TiV3 (Cmcm)

The starting structure is a calculated one from the Alexandria database (agm002245075).

Method
The geometry is from r2SCAN (our DFT code, 500 eV cutoff) under symmetry constraints. Single-point runs followed with the hybrid HSE06 (our DFT code). Values from PBEsol (our DFT code) and the machine-learned potential PET-OMat-S follow a separate relaxation.

Computing times, on virtual CPUs of a shared AMD EPYC server
Method | k-points | One run
r2SCAN (our DFT code) | 8×8×10 | 78 s on 1 CPU
PBEsol (our DFT code) | 8×8×10 | 47 s on 1 CPU
LAK (VASP) | 8×8×10 | not given
MS1 (VASP) | 8×8×10 | not given
HSE06 (our DFT code) | 7×7×8 | 1.7 min on 6 CPUs
PET-OMat-S | n/a | under 1 s on 1 CPU
PBEsol+DMFT (w2dynamics) | 8×8×8 | not given
One run is the wall time to compute the 8-atom cell from scratch, at fixed geometry with those k-points, plus any analysis of its bands, orbitals and charges, which differs between methods. DMFT's k-points and times are for primitive cells, which can have fewer atoms, and one run covers its bands and all the iterations of its loop.

HSE06 tends to make a metal's bands too wide and its moments too large, so a GGA is often nearer to measurement. The density of states is a broadened average over interpolated bands, and can be 20% or more from the value at the Fermi level itself.

Structure
{"space_group": "Cmcm (No. 63)", "abc_angstrom": [6.175, 8.724, 4.227], "angles": [90, 90, 90], "sites": [["Ti", "4c", 0, 0.118, 0.75], ["V", "4c", 0, 0.3721, 0.25], ["V", "8g", 0.2757, 0.1207, 0.25]]}

Properties
Method | Formation energy (eV/atom) | Volume per atom (Å³) | Density of states at E_F (states/eV per atom) | Highest phonon at Γ (cm⁻¹)
r2SCAN | 0.065 | 14.23 | 1.55 | n/a
HSE06 | n/a | n/a | 1.07 | n/a
PBEsol | 0.058 | 13.83 | 1.69 | 268
PET-OMat-S | 0.061 | 14.41 | n/a | 245

It has no band gap in r2SCAN, and the states at the Fermi level are mainly V d. It has none in HSE06 either. Dynamical mean-field theory (PBEsol+DMFT in w2dynamics; U = 3.7 eV and J = 0.57 eV on Ti d; U = 4.9 eV and J = 0.64 eV on V d) describes the paramagnet at 600 K. Such results depend on U and J. The paramagnet is a Fermi liquid. It has a mass enhancement of 1.4 and no large unscreened d moment.

Stability
At 0 K, PBEsol finds an imaginary vibration in a supercell of 96 atoms, which may only come from too few k-points. In r2SCAN it is unstable against its elements.